Relaxed structures: HfTiGe2O8

One point defect at a time was put into HfTiGe2O8: O vacancy (site 2 of 4); Ge vacancy (site 1 of 2); H interstitial. The perfect cell has 24 atoms. Its lattice was held, and the atoms relaxed.

HfTiGe2O8 (Imm2), relaxed in vdW-DF3-opt1 (Quantum ESPRESSO):
{"group": "Imm2", "cell": {"a": 6.394, "b": 6.494, "c": 6.041}, "sites": [["Ge", "2a", 0, 0, 0.7562], ["Ge", "2b", 0, 0.5, 0.5023], ["Hf", "2b", 0, 0.5, 0.9991], ["O", "4c", 0.1982, 0.5, 0.7295], ["O", "4c", 0.199, 0.5, 0.2673], ["O", "4d", 0, 0.1877, 0.9935], ["O", "4d", 0, 0.1912, 0.507], ["Ti", "2a", 0, 0, 0.248]]}

A neutral O vacancy (site 2 of 4) in HfTiGe2O8 (Imm2), 24-atom cell, relaxed in r2SCAN (our DFT code):
23
Lattice="0 0 -6.025 6.3939 0 0 0 -6.4992 0" pbc="T T T"
Hf 0 -3.2 -5.979
Ge 3.197 -0.283 -5.99
Ge 3.197 -3.703 -4.763
O 1.951 -6.464 -4.653
O 4.443 -6.464 -4.653
Ti 0 -6.402 -4.515
O 1.256 -3.258 -4.362
O 5.137 -3.258 -4.362
O 3.197 -1.946 -3.091
Hf 3.197 -6.43 -2.977
O 3.197 -4.453 -3.007
Ge 0 -3.192 -2.971
O 0 -5.279 -2.921
O 0 -1.228 -2.922
Ti 3.197 -3.035 -1.754
O 1.273 -3.253 -1.597
O 5.121 -3.253 -1.597
Ge 0 -6.494 -1.444
O 1.938 -6.452 -1.339
O 4.456 -6.452 -1.339
O 0 -5.261 -0.023
O 3.197 -2.053 -0.044
O 0 -1.186 -0.016

A neutral O vacancy (site 2 of 4) in HfTiGe2O8 (Imm2), 24-atom cell, relaxed in PBEsol (our DFT code):
23
Lattice="0 0 -6.0343 6.4006 0 0 0 -6.5002 0" pbc="T T T"
Hf 0 -3.183 -5.983
O 0 -1.18 -6.028
Ge 3.2 -0.286 -6.004
O 1.952 -6.444 -4.662
O 4.449 -6.444 -4.662
Ge 3.2 -3.682 -4.734
Ti 0 -6.341 -4.53
O 1.249 -3.282 -4.366
O 5.151 -3.282 -4.366
O 3.2 -1.978 -3.152
Hf 3.2 -6.451 -2.993
O 3.2 -4.475 -2.954
Ge 0 -3.174 -2.968
O 0 -5.285 -2.922
O 0 -1.227 -2.944
Ti 3.2 -3.027 -1.766
O 1.28 -3.239 -1.586
O 5.121 -3.239 -1.586
Ge 0 -0.016 -1.452
O 1.941 -6.476 -1.357
O 4.46 -6.476 -1.357
O 0 -5.257 -0.037
O 3.2 -2.067 -0.049

A neutral O vacancy (site 2 of 4) in HfTiGe2O8 (Imm2), 24-atom cell, relaxed in vdW-DF3-opt1 (Quantum ESPRESSO):
23
Lattice="0 0 -6.0413 6.3944 0 0 0 -6.4939 0" pbc="T T T"
Hf 0 -3.186 -5.992
O 0 -1.181 -6.04
Ge 3.197 -0.293 -6.003
Ge 3.197 -3.717 -4.779
O 1.951 -6.443 -4.66
O 4.444 -6.443 -4.66
Ti 0 -6.366 -4.528
O 1.254 -3.266 -4.38
O 5.14 -3.266 -4.38
O 3.197 -1.95 -3.125
Hf 3.197 -6.434 -2.985
O 3.197 -4.462 -2.986
Ge 0 -3.186 -2.976
O 0 -5.272 -2.931
O 0 -1.224 -2.944
Ti 3.197 -3.028 -1.773
O 1.278 -3.244 -1.587
O 5.117 -3.244 -1.587
O 1.939 -6.452 -1.351
O 4.456 -6.452 -1.351
Ge 0 -0.002 -1.447
O 3.197 -2.069 -0.051
O 0 -5.249 -0.024

A neutral Ge vacancy (site 1 of 2) in HfTiGe2O8 (Imm2), 24-atom cell, spin-polarized, relaxed in r2SCAN (our DFT code):
23
Lattice="0 0 -6.025 6.3939 0 0 0 -6.4992 0" pbc="T T T"
Hf 0 -3.25 -5.864
O 1.949 0 -4.669
O 4.445 0 -4.669
O 1.452 -3.25 -4.552
Ge 3.197 -3.25 -4.573
O 4.942 -3.25 -4.552
Ti 0 0 -4.535
O 3.197 -4.485 -3.113
O 3.197 -2.015 -3.113
Hf 3.197 0 -3.017
O 0 -5.439 -2.914
O 0 -1.06 -2.914
Ti 3.197 -3.25 -1.716
O 1.369 -3.25 -1.4
O 5.025 -3.25 -1.4
Ge 0 0 -1.38
O 1.931 0 -1.375
O 4.463 0 -1.375
O 0 -5.279 -0.011
O 3.197 -4.53 -0.046
O 3.197 -1.969 -0.046
O 0 -1.22 -0.011
Ge 3.197 0 -0.007

A neutral Ge vacancy (site 1 of 2) in HfTiGe2O8 (Imm2), 24-atom cell, spin-polarized, relaxed in PBEsol (our DFT code) (doubtful):
23
Lattice="0 0 -6.0343 6.4006 0 0 0 -6.5002 0" pbc="T T T"
O 0 -5.284 -6.028
Hf 0 -3.25 -6.006
O 0 -1.216 -6.028
Ge 3.2 0 -6.02
O 1.425 -3.25 -4.571
Ge 3.2 -3.25 -4.587
O 4.975 -3.25 -4.571
O 1.94 0 -4.647
O 4.461 0 -4.647
Ti 0 0 -4.532
O 3.2 -4.481 -3.119
O 3.2 -2.019 -3.119
Hf 3.2 0 -3.01
O 0 -5.426 -2.911
O 0 -1.074 -2.911
Ti 3.2 -3.25 -1.673
O 1.376 -3.25 -1.443
O 5.025 -3.25 -1.443
Ge 0 0 -1.377
O 1.929 0 -1.379
O 4.472 0 -1.379
O 3.2 -4.548 -0.022
O 3.2 -1.952 -0.022

A neutral H interstitial in HfTiGe2O8 (Imm2), 24-atom cell, spin-polarized, relaxed in r2SCAN (our DFT code):
25
Lattice="0 0 -6.025 6.3939 0 0 0 -6.4992 0" pbc="T T T"
H 4.4 -4.736 -5.968
O 3.434 -4.536 -5.975
O 3.126 -2.059 -5.986
O 1.897 -6.45 -4.718
O 4.414 -0.084 -4.676
Ge 3.283 -3.191 -4.478
O 5.198 -3.194 -4.467
Ti 6.328 -0.016 -4.542
O 1.346 -3.315 -4.421
O 3.318 -4.451 -3.151
O 3.215 -1.973 -3.128
Hf 3.079 -6.435 -3.046
O 6.372 -5.257 -2.983
Ge 0.035 -3.262 -3.029
O 0.061 -1.252 -2.98
O 1.338 -3.323 -1.689
Ti 3.286 -3.194 -1.629
O 5.195 -3.208 -1.644
Ge 6.331 -6.489 -1.498
O 1.896 -6.452 -1.379
O 4.405 -0.07 -1.433
O 6.233 -5.24 -0.092
O 0.008 -1.206 -0.099
Hf 0.173 -3.205 -0.042
Ge 3.149 -0.211 -0.016

A neutral H interstitial in HfTiGe2O8 (Imm2), 24-atom cell, spin-polarized, relaxed in PBEsol (our DFT code):
25
Lattice="0 0 -6.0343 6.4006 0 0 0 -6.5002 0" pbc="T T T"
H 4.478 -4.753 -6.007
O 3.481 -4.55 -6.008
O 3.12 -2.067 -6.015
O 1.883 -6.428 -4.737
O 4.401 -0.102 -4.657
Ge 3.305 -3.207 -4.489
O 5.214 -3.183 -4.479
Ti 6.309 -0.018 -4.543
O 1.363 -3.335 -4.432
Hf 3.018 -6.442 -3.055
O 3.341 -4.458 -3.123
O 3.21 -1.985 -3.112
O 6.381 -5.255 -2.998
Ge 0.045 -3.265 -3.031
O 0.085 -1.248 -2.995
O 1.354 -3.34 -1.678
Ti 3.305 -3.19 -1.633
O 5.205 -3.19 -1.636
Ge 6.312 -6.482 -1.499
O 4.392 -0.088 -1.464
O 1.882 -6.43 -1.373
O 6.174 -5.225 -0.077
O 6.398 -1.199 -0.087
Hf 0.194 -3.194 -0.037
Ge 3.154 -0.19 -0.019
